Relaxed structures: Cs2PbZn2S4

In Cs2PbZn2S4, every Cs atom was replaced by Na, K or Tl. Each began in the structure of Cs2PbZn2S4, and the atoms and the lattice relaxed within its symmetry.

Na2PbZn2S4 (C2/m), relaxed in PBEsol (VASP):
{"group": "C2/m", "cell": {"a": 15.38, "b": 3.849, "c": 8.022, "beta": 120.44}, "sites": [["Na", "4i", 0.1146, 0, 0.6645], ["Pb", "2a", 0, 0, 0], ["S", "4i", 0.0046, 0.5, 0.2795], ["S", "4i", 0.2256, 0, 0.2766], ["Zn", "4i", 0.1701, 0.5, 0.3737]]}

Na2PbZn2S4 (C2/m), relaxed in r2SCAN (VASP):
{"group": "C2/m", "cell": {"a": 15.24, "b": 3.883, "c": 8.207, "beta": 120.05}, "sites": [["Na", "4i", 0.1166, 0, 0.6722], ["Pb", "2a", 0, 0, 0], ["S", "4i", 0.0002, 0.5, 0.2711], ["S", "4i", 0.2281, 0, 0.2852], ["Zn", "4i", 0.1683, 0.5, 0.3741]]}

K2PbZn2S4 (C2/m), relaxed in PBEsol (VASP):
{"group": "C2/m", "cell": {"a": 15.501, "b": 3.963, "c": 7.671, "beta": 111.67}, "sites": [["K", "4i", 0.1237, 0, 0.54], ["Pb", "2a", 0, 0, 0], ["S", "4i", 0.029, 0.5, 0.749], ["S", "4i", 0.2108, 0, 0.1685], ["Zn", "4i", 0.173, 0.5, 0.9757]]}

K2PbZn2S4 (C2/m), relaxed in r2SCAN (VASP):
{"group": "C2/m", "cell": {"a": 15.69, "b": 3.998, "c": 7.772, "beta": 112.14}, "sites": [["K", "4i", 0.1232, 0, 0.5403], ["Pb", "2a", 0, 0, 0], ["S", "4i", 0.029, 0.5, 0.7517], ["S", "4i", 0.2116, 0, 0.1664], ["Zn", "4i", 0.1728, 0.5, 0.975]]}

Tl2PbZn2S4 (C2/m), relaxed in PBEsol (VASP):
{"group": "C2/m", "cell": {"a": 15.466, "b": 3.901, "c": 7.628, "beta": 109.87}, "sites": [["Pb", "2a", 0, 0, 0], ["S", "4i", 0.033, 0.5, 0.7453], ["S", "4i", 0.2062, 0, 0.1657], ["Tl", "4i", 0.1222, 0, 0.5406], ["Zn", "4i", 0.1752, 0.5, 0.9753]]}

Tl2PbZn2S4 (C2/m), relaxed in r2SCAN (VASP):
{"group": "C2/m", "cell": {"a": 15.689, "b": 3.949, "c": 7.766, "beta": 109.47}, "sites": [["Pb", "2a", 0, 0, 0], ["S", "4i", 0.0346, 0.5, 0.7498], ["S", "4i", 0.2051, 0, 0.1585], ["Tl", "4i", 0.1225, 0, 0.5422], ["Zn", "4i", 0.1747, 0.5, 0.9732]]}

Tl2PbZn2S4 (C2/m), held on the lattice of Cs2PbZn2S4, relaxed in HSE06 (VASP):
{"group": "C2/m", "cell": {"a": 16.02, "b": 4.113, "c": 8.18, "beta": 109.87}, "sites": [["Pb", "2a", 0, 0, 0], ["S", "4i", 0.036, 0.5, 0.7677], ["S", "4i", 0.2053, 0, 0.1468], ["Tl", "4i", 0.121, 0, 0.5849], ["Zn", "4i", 0.1762, 0.5, 0.9779]]}

Tl2PbZn2S4 (C2/m), held on the lattice of Cs2PbZn2S4, relaxed in PBEsol (VASP):
{"group": "C2/m", "cell": {"a": 15.749, "b": 4.05, "c": 8.034, "beta": 109.97}, "sites": [["Pb", "2a", 0, 0, 0], ["S", "4i", 0.034, 0.5, 0.7604], ["S", "4i", 0.2054, 0, 0.1509], ["Tl", "4i", 0.1201, 0, 0.5769], ["Zn", "4i", 0.1757, 0.5, 0.9766]]}

Tl2PbZn2S4 (C2/m), held on the lattice of Cs2PbZn2S4, relaxed in r2SCAN (VASP):
{"group": "C2/m", "cell": {"a": 15.953, "b": 4.097, "c": 8.164, "beta": 109.87}, "sites": [["Pb", "2a", 0, 0, 0], ["S", "4i", 0.0359, 0.5, 0.7645], ["S", "4i", 0.2051, 0, 0.1463], ["Tl", "4i", 0.1209, 0, 0.5779], ["Zn", "4i", 0.1759, 0.5, 0.976]]}
